Relaxed structures from a DFT study of Mo on Li's site in LiNbO3 (R3c)

They can include metastable forms and reference structures, such as a clean host or a free molecule. Learned potentials proposed many of the starting structures, and made any amorphous part.

A periodic cell (Li15MoNb16O48, charge +3, atomic moments summing to 1.9 μB), relaxed in r2SCAN:
80
Lattice="-5.1376 -8.8986 0 -10.2753 0 0 -5.1376 -2.9662 -9.2559" pbc="T T T"
Mo -10.316 -11.809 -9.154
Li -7.755 -7.392 -9.234
Nb -17.826 -10.354 -8.598
Nb -12.951 -10.294 -8.554
Nb -15.437 -6.06 -8.562
Nb -10.276 -5.929 -8.525
O -9.405 -10.642 -7.761
O -14.768 -4.342 -7.764
O -12.148 -8.849 -7.665
O -9.271 -7.293 -7.668
O -11.962 -6.132 -7.672
O -6.817 -6.118 -7.666
O -9.601 -4.372 -7.675
O -11.857 -2.855 -7.665
O -6.709 -2.832 -7.699
O -14.552 -10.535 -7.65
O -17.295 -8.852 -7.647
O -14.43 -7.312 -7.634
Li -10.259 -8.895 -6.968
Li -12.846 -4.466 -6.989
Li -7.728 -4.462 -6.967
Li -15.423 -8.896 -6.823
Nb -12.831 -7.404 -6.208
Nb -7.726 -7.416 -6.211
Nb -10.262 -2.972 -6.214
Nb -5.147 -2.976 -6.115
O -16.083 -10.336 -5.354
O -13.835 -8.769 -5.356
O -8.721 -8.794 -5.367
O -16.321 -7.612 -5.355
O -13.524 -5.861 -5.358
O -8.588 -3.159 -5.357
O -10.981 -10.332 -5.332
O -11.154 -7.591 -5.331
O -8.393 -5.869 -5.337
O -6.11 -4.371 -5.321
O -11.265 -4.347 -5.337
O -13.72 -3.121 -5.348
Li -17.956 -10.338 -4.666
Li -15.386 -5.987 -4.668
Li -10.259 -5.935 -4.675
Li -12.884 -10.381 -4.632
Nb -15.405 -8.892 -3.912
Nb -10.297 -8.863 -3.927
Nb -7.707 -4.483 -3.921
Nb -12.77 -4.435 -3.947
O -14.735 -7.34 -3.052
O -4.237 -4.6 -3.055
O -11.939 -9.077 -3.024
O -6.814 -9.095 -3.05
O -9.586 -7.351 -3.019
O -11.86 -5.816 -3.02
O -6.738 -5.814 -2.992
O -9.395 -4.636 -3.031
O -12.14 -2.921 -3.006
O -7.027 -2.918 -3.04
O -9.274 -1.362 -3.045
O -4.151 -1.356 -3.024
Li -12.862 -7.43 -2.368
Li -7.695 -7.438 -2.368
Li -10.246 -2.946 -2.359
Li -5.153 -2.933 -2.308
Nb -10.262 -5.912 -1.661
Nb -5.044 -5.799 -1.705
Nb -2.663 -1.474 -1.671
Nb -7.684 -1.555 -1.649
O -13.579 -8.853 -0.755
O -8.357 -8.819 -0.732
O -11.257 -7.308 -0.739
O -6.047 -7.341 -0.739
O -13.738 -6.113 -0.717
O -8.602 -6.093 -0.716
O -10.972 -4.373 -0.733
O -5.816 -4.385 -0.724
O -8.718 -2.848 -0.73
O -3.559 -2.838 -0.725
O -6.037 -1.669 -0.722
O -11.155 -1.554 -0.691
Li -7.66 -4.41 0
Li -5.115 -0.061 -0.01

A periodic cell (Li15MoNb16O48, charge +1), relaxed in r2SCAN:
80
Lattice="-5.1376 -8.8986 0 -10.2753 0 0 -5.1376 -2.9662 -9.2559" pbc="T T T"
Li -17.984 -7.454 -9.224
Mo -10.309 -11.656 -8.966
Nb -18.084 -10.477 -8.647
Nb -12.693 -10.374 -8.619
Nb -15.416 -5.983 -8.554
Nb -10.287 -5.921 -8.547
O -14.48 -10.61 -7.673
O -17.391 -8.829 -7.682
O -12.112 -8.845 -7.673
O -9.31 -7.269 -7.654
O -11.969 -6.124 -7.686
O -6.794 -6.097 -7.658
O -9.608 -4.39 -7.684
O -14.692 -4.311 -7.732
O -11.916 -2.84 -7.682
O -14.424 -7.285 -7.648
O -9.528 -10.483 -7.542
O -6.719 -2.937 -7.515
Li -15.438 -8.94 -7.003
Li -12.816 -4.45 -6.946
Li -7.752 -4.52 -6.914
Li -10.289 -8.82 -6.85
Nb -7.682 -7.51 -6.285
Nb -10.214 -2.865 -6.329
Nb -12.834 -7.417 -6.228
Nb -5.19 -2.981 -6.052
O -16.1 -10.305 -5.386
O -13.821 -8.786 -5.377
O -16.299 -7.609 -5.375
O -13.499 -5.871 -5.362
O -8.367 -5.885 -5.361
O -11.262 -4.319 -5.379
O -8.731 -8.773 -5.321
O -11.155 -7.604 -5.335
O -6.085 -4.415 -5.254
O -8.615 -3.179 -5.344
O -13.722 -3.111 -5.329
O -11.009 -10.356 -5.206
Li -15.361 -5.995 -4.679
Li -10.245 -5.927 -4.692
Li -17.959 -10.344 -4.642
Li -7.762 -1.508 -4.617
Nb -7.766 -4.534 -3.954
Nb -12.675 -4.413 -4.001
Nb -15.401 -8.884 -3.936
Nb -10.279 -8.853 -3.882
O -6.8 -9.082 -3.058
O -14.716 -7.321 -3.11
O -4.206 -4.574 -3.092
O -7.052 -2.925 -3.056
O -9.282 -1.371 -3.082
O -11.946 -9.045 -3.01
O -9.592 -7.33 -2.983
O -11.853 -5.799 -3.022
O -6.744 -5.826 -2.987
O -9.407 -4.637 -3.029
O -12.107 -2.893 -3.003
O -4.128 -1.33 -2.992
Li -12.867 -7.409 -2.36
Li -10.214 -2.977 -2.351
Li -7.681 -7.437 -2.35
Li -5.137 -2.906 -2.348
Nb -5.039 -5.733 -1.781
Nb -7.672 -1.567 -1.683
Nb -10.269 -5.934 -1.565
Nb -2.587 -1.482 -1.628
O -13.625 -8.845 -0.858
O -8.334 -8.805 -0.753
O -6.001 -7.312 -0.837
O -13.75 -6.098 -0.757
O -5.821 -4.348 -0.761
O -11.274 -7.258 -0.679
O -8.619 -6.083 -0.669
O -10.958 -4.31 -0.727
O -8.72 -2.837 -0.743
O -3.526 -2.838 -0.719
O -6.03 -1.641 -0.742
O -11.14 -1.456 -0.615
Li -10.235 -8.861 0.001
Li -7.68 -4.432 0

A periodic cell (Li15MoNb16O48, charge +1, atomic moments summing to 1.9 μB), relaxed in r2SCAN:
80
Lattice="-5.1376 -8.8986 0 -10.2753 0 0 -5.1376 -2.9662 -9.2559" pbc="T T T"
Li -15.39 -11.852 -9.251
Li -7.715 -7.404 -9.253
Mo -5.159 -2.942 -8.926
Nb -17.893 -10.334 -8.57
Nb -12.865 -10.339 -8.583
Nb -15.417 -6.01 -8.572
Nb -10.269 -5.922 -8.546
O -14.545 -10.564 -7.689
O -9.365 -10.433 -7.661
O -12.143 -8.862 -7.666
O -17.26 -8.803 -7.672
O -14.413 -7.326 -7.673
O -9.263 -7.275 -7.669
O -11.952 -6.135 -7.683
O -6.799 -6.09 -7.67
O -14.646 -4.451 -7.653
O -9.603 -4.383 -7.666
O -11.873 -2.829 -7.661
O -6.824 -2.89 -7.603
Li -15.393 -8.909 -6.914
Li -10.272 -8.838 -6.917
Li -12.786 -4.462 -6.923
Li -7.749 -4.491 -6.907
Nb -12.842 -7.406 -6.23
Nb -7.698 -7.407 -6.224
Nb -5.141 -2.962 -6.233
Nb -10.252 -2.935 -6.239
O -16.092 -10.309 -5.364
O -13.832 -8.774 -5.363
O -8.694 -8.762 -5.353
O -11.155 -7.588 -5.357
O -13.513 -5.873 -5.361
O -8.383 -5.854 -5.363
O -11.268 -4.321 -5.369
O -10.976 -10.309 -5.33
O -16.302 -7.579 -5.348
O -6.114 -4.347 -5.31
O -13.719 -3.121 -5.331
O -8.604 -3.139 -5.338
Li -17.97 -10.347 -4.653
Li -10.265 -5.914 -4.668
Li -12.857 -10.38 -4.639
Li -15.376 -5.932 -4.648
Nb -12.806 -4.399 -3.956
Nb -15.405 -8.885 -3.918
Nb -10.304 -8.894 -3.943
Nb -7.673 -4.461 -3.934
O -6.812 -9.083 -3.059
O -14.722 -7.345 -3.051
O -9.372 -4.633 -3.05
O -4.234 -4.627 -3.054
O -11.956 -9.053 -3.013
O -9.596 -7.356 -3.043
O -11.854 -5.791 -3.049
O -6.734 -5.821 -3.001
O -12.126 -2.906 -3.007
O -7.022 -2.9 -3.027
O -9.275 -1.351 -3.047
O -4.145 -1.352 -3.039
Li -12.852 -7.378 -2.352
Li -7.703 -7.438 -2.359
Li -10.232 -2.966 -2.355
Li -5.134 -2.959 -2.346
Nb -10.266 -5.921 -1.666
Nb -5.09 -5.855 -1.657
Nb -7.684 -1.51 -1.634
Nb -2.625 -1.476 -1.645
O -8.384 -8.82 -0.757
O -8.719 -2.84 -0.756
O -13.6 -8.858 -0.695
O -11.276 -7.285 -0.747
O -6.078 -7.318 -0.736
O -13.725 -6.104 -0.743
O -8.617 -6.097 -0.716
O -10.957 -4.379 -0.741
O -5.823 -4.375 -0.736
O -3.566 -2.847 -0.736
O -11.178 -1.576 -0.693
O -6.035 -1.64 -0.715
Li -7.69 -4.428 -0.005

A periodic cell (Li15MoNb16O48, charge -1), relaxed in r2SCAN:
80
Lattice="-5.1376 -8.8986 0 -10.2753 0 0 -5.1376 -2.9662 -9.2559" pbc="T T T"
Li -15.387 -11.799 -9.244
Li -17.924 -7.461 -9.248
Li -12.902 -7.429 -9.239
Mo -5.122 -2.959 -8.872
Nb -18.134 -10.512 -8.633
Nb -12.62 -10.448 -8.641
Nb -10.266 -5.928 -8.562
Nb -15.435 -5.728 -8.624
O -14.472 -10.629 -7.671
O -12.134 -8.893 -7.675
O -17.349 -8.829 -7.675
O -9.275 -7.266 -7.672
O -14.377 -7.239 -7.683
O -11.926 -6.131 -7.682
O -6.773 -6.063 -7.681
O -9.608 -4.406 -7.673
O -11.896 -2.833 -7.667
O -9.511 -10.386 -7.52
O -14.504 -4.36 -7.515
O -6.771 -3.047 -7.518
Li -15.395 -8.896 -7.148
Li -10.32 -8.777 -6.884
Li -12.698 -4.469 -6.889
Li -7.781 -4.55 -6.889
Nb -7.629 -7.517 -6.322
Nb -12.957 -7.418 -6.314
Nb -10.213 -2.841 -6.326
Nb -5.125 -2.967 -6.13
O -16.122 -10.305 -5.37
O -13.838 -8.814 -5.382
O -16.271 -7.575 -5.365
O -11.178 -7.608 -5.382
O -8.356 -5.873 -5.382
O -11.263 -4.317 -5.377
O -11.008 -10.34 -5.25
O -8.699 -8.737 -5.335
O -13.486 -5.886 -5.334
O -8.624 -3.172 -5.329
O -6.069 -4.364 -5.237
O -13.711 -3.08 -5.244
Li -10.262 -5.936 -4.709
Li -7.709 -10.315 -4.644
Li -15.346 -5.944 -4.64
Li -7.74 -1.52 -4.649
Nb -10.343 -8.806 -3.981
Nb -7.745 -4.56 -3.984
Nb -12.697 -4.423 -3.984
Nb -15.403 -8.891 -3.932
O -6.819 -9.059 -3.087
O -14.692 -7.359 -3.081
O -4.199 -4.642 -3.065
O -7.035 -2.93 -3.061
O -9.292 -1.383 -3.078
O -4.146 -1.32 -3.058
O -11.97 -9.048 -3.015
O -9.604 -7.341 -3.03
O -11.833 -5.805 -3.019
O -6.726 -5.843 -2.998
O -9.374 -4.645 -3.023
O -12.105 -2.91 -2.994
Li -5.126 -2.96 -2.437
Li -12.832 -7.398 -2.321
Li -7.728 -7.429 -2.348
Li -10.235 -2.992 -2.33
Nb -5.067 -5.817 -1.711
Nb -7.646 -1.585 -1.709
Nb -2.675 -1.479 -1.698
Nb -10.268 -5.932 -1.544
O -13.619 -8.916 -0.801
O -8.382 -8.825 -0.755
O -5.977 -7.354 -0.805
O -8.717 -2.854 -0.768
O -3.555 -2.869 -0.758
O -11.185 -1.5 -0.785
O -11.285 -7.288 -0.697
O -13.719 -6.115 -0.748
O -8.587 -6.144 -0.697
O -10.934 -4.365 -0.71
O -5.839 -4.391 -0.747
O -6.02 -1.645 -0.745

A periodic cell (Li15MoNb16O48, charge +5), relaxed in r2SCAN:
80
Lattice="-5.1376 -8.8986 0 -10.2753 0 0 -5.1376 -2.9662 -9.2559" pbc="T T T"
Li -10.289 -3.04 -9.252
Li -12.781 -7.391 -9.246
Mo -5.13 -2.973 -9.178
Nb -17.815 -10.31 -8.547
Nb -12.981 -10.282 -8.538
Nb -15.442 -6.115 -8.543
Nb -10.274 -5.935 -8.505
O -9.401 -10.667 -7.771
O -14.801 -4.322 -7.77
O -6.617 -2.821 -7.762
O -9.259 -7.299 -7.658
O -11.968 -6.144 -7.663
O -6.813 -6.094 -7.656
O -9.607 -4.378 -7.656
O -11.862 -2.847 -7.659
O -14.552 -10.537 -7.617
O -12.155 -8.86 -7.649
O -17.252 -8.828 -7.617
O -14.435 -7.341 -7.614
Li -10.271 -8.907 -7.023
Li -12.841 -4.457 -7.013
Li -7.715 -4.446 -7.011
Li -15.408 -8.906 -6.772
Nb -12.847 -7.383 -6.199
Nb -7.732 -7.436 -6.201
Nb -10.255 -2.983 -6.199
Nb -5.138 -2.971 -6.098
O -16.074 -10.345 -5.336
O -11 -10.325 -5.327
O -13.843 -8.755 -5.343
O -8.728 -8.788 -5.344
O -16.334 -7.617 -5.333
O -11.163 -7.58 -5.31
O -13.525 -5.852 -5.336
O -8.407 -5.874 -5.317
O -11.262 -4.357 -5.32
O -6.1 -4.369 -5.314
O -8.582 -3.171 -5.34
O -13.716 -3.11 -5.325
Li -12.912 -10.381 -4.715
Li -17.946 -10.324 -4.702
Li -15.381 -5.995 -4.702
Li -10.275 -5.942 -4.677
Nb -7.726 -4.565 -3.951
Nb -15.407 -8.9 -3.907
Nb -10.366 -8.832 -3.948
Nb -12.735 -4.411 -3.946
O -11.964 -9.06 -2.969
O -6.816 -9.105 -3.033
O -9.605 -7.359 -3.007
O -14.743 -7.35 -3.027
O -11.848 -5.802 -2.999
O -6.731 -5.834 -2.963
O -9.375 -4.644 -2.998
O -4.219 -4.582 -3.025
O -6.985 -2.958 -3.034
O -12.134 -2.914 -2.967
O -9.265 -1.366 -3.032
O -4.2 -1.367 -3.028
Li -7.713 -7.452 -2.392
Li -12.861 -7.397 -2.374
Li -10.249 -2.963 -2.389
Li -5.132 -2.966 -2.293
Nb -10.27 -5.937 -1.655
Nb -5.005 -5.774 -1.738
Nb -7.635 -1.69 -1.742
Nb -2.775 -1.447 -1.736
O -13.755 -8.893 -0.685
O -8.358 -8.825 -0.709
O -5.97 -7.473 -0.67
O -11.287 -7.317 -0.725
O -13.739 -6.151 -0.701
O -8.58 -6.121 -0.714
O -10.965 -4.374 -0.718
O -5.804 -4.423 -0.703
O -8.735 -2.824 -0.704
O -3.566 -2.821 -0.716
O -6.06 -1.684 -0.707
O -11.101 -1.443 -0.674
Li -2.63 -4.41 -0.009

A periodic cell (Li15MoNb16O48, atomic moments summing to 0.9 μB), relaxed in r2SCAN:
80
Lattice="-5.1376 -8.8986 0 -10.2753 0 0 -5.1376 -2.9662 -9.2559" pbc="T T T"
Li -15.382 -11.814 -9.249
Li -17.969 -7.454 -9.234
Mo -10.274 -11.719 -8.935
Nb -18.115 -10.466 -8.639
Nb -12.66 -10.381 -8.631
Nb -15.415 -5.969 -8.563
Nb -10.284 -5.922 -8.552
O -14.475 -10.616 -7.665
O -17.371 -8.807 -7.671
O -12.121 -8.847 -7.663
O -14.426 -7.291 -7.663
O -9.304 -7.258 -7.651
O -11.969 -6.126 -7.691
O -6.792 -6.08 -7.665
O -14.638 -4.371 -7.67
O -9.619 -4.392 -7.681
O -11.916 -2.824 -7.673
O -9.496 -10.388 -7.507
O -6.759 -2.992 -7.541
Li -15.426 -8.936 -7.019
Li -7.771 -4.524 -6.904
Li -12.791 -4.449 -6.922
Li -10.295 -8.789 -6.848
Nb -7.667 -7.511 -6.289
Nb -10.228 -2.852 -6.331
Nb -12.848 -7.42 -6.236
Nb -5.165 -2.951 -6.12
O -16.111 -10.29 -5.379
O -13.827 -8.788 -5.376
O -16.288 -7.585 -5.364
O -13.502 -5.877 -5.361
O -8.368 -5.874 -5.371
O -11.272 -4.314 -5.381
O -8.718 -8.751 -5.309
O -11.163 -7.594 -5.345
O -6.085 -4.371 -5.258
O -8.63 -3.17 -5.338
O -13.722 -3.11 -5.306
O -11.014 -10.333 -5.23
Li -15.358 -5.957 -4.667
Li -10.249 -5.917 -4.694
Li -7.694 -10.344 -4.637
Li -7.757 -1.51 -4.625
Nb -7.749 -4.528 -3.976
Nb -12.704 -4.409 -3.991
Nb -15.406 -8.883 -3.929
Nb -10.294 -8.869 -3.901
O -6.807 -9.072 -3.058
O -14.706 -7.334 -3.095
O -4.206 -4.607 -3.08
O -7.048 -2.915 -3.057
O -9.286 -1.371 -3.079
O -11.96 -9.036 -3.005
O -9.601 -7.342 -2.999
O -11.846 -5.794 -3.026
O -6.739 -5.822 -2.998
O -9.387 -4.637 -3.028
O -12.111 -2.894 -3.001
O -4.137 -1.336 -3.009
Li -5.133 -2.935 -2.37
Li -12.855 -7.394 -2.348
Li -7.691 -7.431 -2.346
Li -10.225 -2.984 -2.345
Nb -5.061 -5.78 -1.742
Nb -7.667 -1.571 -1.69
Nb -10.267 -5.945 -1.575
Nb -2.595 -1.481 -1.627
O -13.622 -8.881 -0.815
O -8.357 -8.816 -0.755
O -6.011 -7.293 -0.828
O -13.726 -6.091 -0.765
O -5.829 -4.353 -0.759
O -11.275 -7.261 -0.685
O -8.611 -6.104 -0.683
O -10.952 -4.337 -0.725
O -8.716 -2.846 -0.749
O -3.536 -2.85 -0.724
O -6.027 -1.635 -0.744
O -11.152 -1.513 -0.667
Li -7.694 -4.447 -0.002

A periodic cell (Li15MoNb16O48, charge +2, atomic moments summing to 2.8 μB), relaxed in r2SCAN:
80
Lattice="-5.1376 -8.8986 0 -10.2753 0 0 -5.1376 -2.9662 -9.2559" pbc="T T T"
Li -12.817 -7.375 -9.251
Li -7.733 -7.393 -9.244
Li -10.255 -2.984 -9.247
Mo -5.13 -2.954 -9.111
Nb -17.881 -10.34 -8.567
Nb -12.904 -10.305 -8.573
Nb -15.426 -6.019 -8.568
Nb -10.269 -5.923 -8.536
O -14.523 -10.557 -7.665
O -9.398 -10.543 -7.703
O -17.277 -8.825 -7.654
O -12.149 -8.848 -7.658
O -14.422 -7.301 -7.656
O -9.264 -7.282 -7.67
O -11.955 -6.126 -7.676
O -6.807 -6.09 -7.669
O -14.705 -4.367 -7.7
O -9.599 -4.375 -7.666
O -6.703 -2.861 -7.696
O -11.861 -2.836 -7.662
Li -12.817 -4.455 -6.955
Li -7.727 -4.45 -6.954
Li -15.401 -8.894 -6.866
Li -10.26 -8.87 -6.946
Nb -12.836 -7.394 -6.219
Nb -7.709 -7.407 -6.219
Nb -10.265 -2.962 -6.218
Nb -5.132 -2.956 -6.128
O -16.085 -10.318 -5.363
O -13.838 -8.761 -5.364
O -8.71 -8.77 -5.362
O -13.523 -5.856 -5.359
O -8.59 -3.143 -5.352
O -10.984 -10.314 -5.329
O -16.312 -7.585 -5.35
O -11.157 -7.582 -5.34
O -8.387 -5.853 -5.348
O -11.271 -4.331 -5.349
O -6.105 -4.344 -5.32
O -13.72 -3.105 -5.322
Li -10.265 -5.918 -4.67
Li -12.874 -10.367 -4.633
Li -17.956 -10.335 -4.648
Li -15.382 -5.954 -4.643
Nb -15.405 -8.888 -3.915
Nb -10.288 -8.861 -3.924
Nb -7.714 -4.472 -3.921
Nb -12.799 -4.432 -3.926
O -6.816 -9.086 -3.058
O -11.942 -9.059 -3.026
O -14.73 -7.344 -3.044
O -9.582 -7.342 -3.025
O -11.849 -5.811 -3.023
O -6.734 -5.805 -3.01
O -9.39 -4.621 -3.03
O -4.236 -4.619 -3.049
O -12.143 -2.917 -3.014
O -7.014 -2.907 -3.044
O -9.269 -1.354 -3.049
O -4.153 -1.354 -3.044
Li -7.679 -7.433 -2.351
Li -12.854 -7.411 -2.348
Li -5.132 -2.955 -2.323
Li -10.258 -2.936 -2.341
Nb -5.087 -5.849 -1.655
Nb -7.666 -1.545 -1.655
Nb -2.648 -1.468 -1.655
Nb -10.27 -5.922 -1.639
O -13.544 -8.853 -0.745
O -8.384 -8.818 -0.743
O -11.257 -7.293 -0.723
O -6.094 -7.298 -0.75
O -13.726 -6.11 -0.731
O -8.599 -6.086 -0.711
O -10.966 -4.384 -0.722
O -5.822 -4.379 -0.726
O -8.713 -2.84 -0.742
O -3.567 -2.844 -0.732
O -6.025 -1.655 -0.722
O -11.178 -1.614 -0.741

A periodic cell (Li15MoNb16O48, charge +4, atomic moments summing to 0.9 μB), relaxed in r2SCAN:
80
Lattice="-5.1376 -8.8986 0 -10.2753 0 0 -5.1376 -2.9662 -9.2559" pbc="T T T"
Mo -10.268 -11.794 -9.183
Li -12.792 -7.392 -9.244
Li -7.767 -7.397 -9.241
Nb -17.807 -10.331 -8.575
Nb -15.466 -6.076 -8.579
Nb -12.992 -10.294 -8.538
Nb -10.274 -5.934 -8.519
O -9.38 -10.631 -7.766
O -14.816 -4.298 -7.794
O -6.669 -2.823 -7.753
O -12.169 -8.853 -7.664
O -9.264 -7.301 -7.672
O -11.962 -6.135 -7.67
O -6.827 -6.103 -7.67
O -9.606 -4.372 -7.674
O -11.863 -2.859 -7.666
O -14.578 -10.525 -7.63
O -17.265 -8.832 -7.647
O -14.44 -7.29 -7.633
Li -10.273 -8.887 -6.976
Li -12.855 -4.467 -7.007
Li -7.725 -4.449 -6.995
Li -15.42 -8.877 -6.801
Nb -12.838 -7.395 -6.206
Nb -7.731 -7.429 -6.212
Nb -10.264 -2.976 -6.209
Nb -5.148 -2.966 -6.108
O -13.848 -8.759 -5.359
O -8.727 -8.79 -5.367
O -16.328 -7.615 -5.355
O -13.53 -5.851 -5.355
O -8.59 -3.163 -5.359
O -13.721 -3.119 -5.354
O -16.089 -10.346 -5.341
O -10.993 -10.322 -5.335
O -11.163 -7.595 -5.329
O -8.396 -5.869 -5.329
O -11.262 -4.365 -5.337
O -6.109 -4.367 -5.331
Li -12.897 -10.375 -4.656
Li -7.689 -10.333 -4.656
Li -15.387 -5.996 -4.708
Li -10.264 -5.956 -4.685
Nb -12.743 -4.425 -3.965
Nb -15.409 -8.902 -3.915
Nb -10.318 -8.866 -3.926
Nb -7.722 -4.523 -3.941
O -7.008 -2.93 -3.057
O -11.949 -9.069 -3
O -6.814 -9.087 -3.047
O -14.748 -7.338 -3.044
O -9.603 -7.343 -3.03
O -11.86 -5.807 -3.012
O -6.736 -5.823 -2.977
O -9.386 -4.634 -3.019
O -4.23 -4.567 -3.045
O -12.143 -2.914 -3.014
O -9.267 -1.362 -3.047
O -4.147 -1.341 -3.023
Li -12.865 -7.429 -2.377
Li -7.718 -7.449 -2.384
Li -10.262 -2.933 -2.358
Li -5.124 -2.915 -2.309
Nb -5.006 -5.757 -1.76
Nb -10.266 -5.931 -1.667
Nb -7.656 -1.642 -1.702
Nb -2.668 -1.464 -1.672
O -13.652 -8.909 -0.715
O -8.362 -8.821 -0.722
O -6.006 -7.431 -0.683
O -11.268 -7.317 -0.745
O -13.742 -6.151 -0.726
O -8.587 -6.121 -0.726
O -10.974 -4.376 -0.738
O -5.811 -4.419 -0.712
O -8.709 -2.852 -0.717
O -3.556 -2.833 -0.728
O -6.036 -1.691 -0.73
O -11.117 -1.531 -0.728
Li -5.131 -0.084 -0.025

A periodic cell (Li15MoNb16O48, charge +1, atomic moments summing to 1.9 μB), relaxed in r2SCAN:
80
Lattice="-5.1376 -8.8986 0 -10.2753 0 0 -5.1376 -2.9662 -9.2559" pbc="T T T"
Li -15.385 -11.832 -9.235
Li -7.743 -7.384 -9.248
Mo -5.3 -2.896 -8.988
Nb -12.735 -10.379 -8.638
Nb -17.92 -10.336 -8.57
Nb -15.436 -5.999 -8.56
Nb -10.288 -5.927 -8.547
O -14.521 -10.623 -7.679
O -9.434 -10.504 -7.694
O -12.126 -8.867 -7.673
O -17.291 -8.829 -7.654
O -14.434 -7.311 -7.669
O -9.279 -7.284 -7.671
O -11.977 -6.138 -7.696
O -6.823 -6.103 -7.662
O -14.725 -4.382 -7.682
O -9.616 -4.412 -7.655
O -11.893 -2.825 -7.666
O -6.784 -2.955 -7.525
Li -12.807 -4.449 -6.951
Li -15.375 -8.93 -6.934
Li -10.271 -8.862 -6.927
Li -7.768 -4.502 -6.885
Nb -10.214 -2.877 -6.291
Nb -12.845 -7.419 -6.245
Nb -7.721 -7.401 -6.215
Nb -5.176 -2.984 -6.134
O -16.101 -10.299 -5.366
O -13.846 -8.777 -5.378
O -8.721 -8.768 -5.354
O -16.321 -7.577 -5.354
O -13.516 -5.876 -5.382
O -11.281 -4.309 -5.385
O -10.994 -10.327 -5.31
O -11.165 -7.592 -5.349
O -8.4 -5.857 -5.345
O -6.101 -4.367 -5.255
O -8.607 -3.154 -5.32
O -13.733 -3.106 -5.339
Li -7.698 -10.341 -4.665
Li -10.285 -5.895 -4.675
Li -12.884 -10.372 -4.618
Li -15.364 -5.955 -4.642
Nb -12.741 -4.412 -3.993
Nb -15.421 -8.878 -3.925
Nb -10.312 -8.857 -3.924
Nb -7.724 -4.446 -3.896
O -6.826 -9.079 -3.062
O -14.72 -7.331 -3.086
O -11.856 -5.802 -3.053
O -4.227 -4.611 -3.091
O -11.968 -9.053 -3.013
O -9.602 -7.348 -3.021
O -6.753 -5.803 -3.008
O -9.408 -4.629 -3.016
O -12.141 -2.902 -3.017
O -7.052 -2.894 -3.008
O -4.17 -1.355 -3.05
O -9.29 -1.342 -3.048
Li -12.862 -7.362 -2.351
Li -7.696 -7.417 -2.357
Li -10.258 -2.946 -2.336
Li -5.159 -2.947 -2.35
Nb -5.062 -5.795 -1.714
Nb -2.66 -1.476 -1.665
Nb -10.273 -5.917 -1.618
Nb -7.717 -1.477 -1.61
O -6.088 -7.286 -0.863
O -8.406 -8.819 -0.772
O -5.837 -4.357 -0.757
O -13.673 -8.841 -0.706
O -11.319 -7.3 -0.742
O -13.737 -6.088 -0.739
O -8.654 -6.093 -0.686
O -10.989 -4.369 -0.721
O -8.747 -2.827 -0.745
O -3.593 -2.844 -0.745
O -11.217 -1.592 -0.696
O -6.069 -1.619 -0.7
Li -7.7 -4.431 -0.008
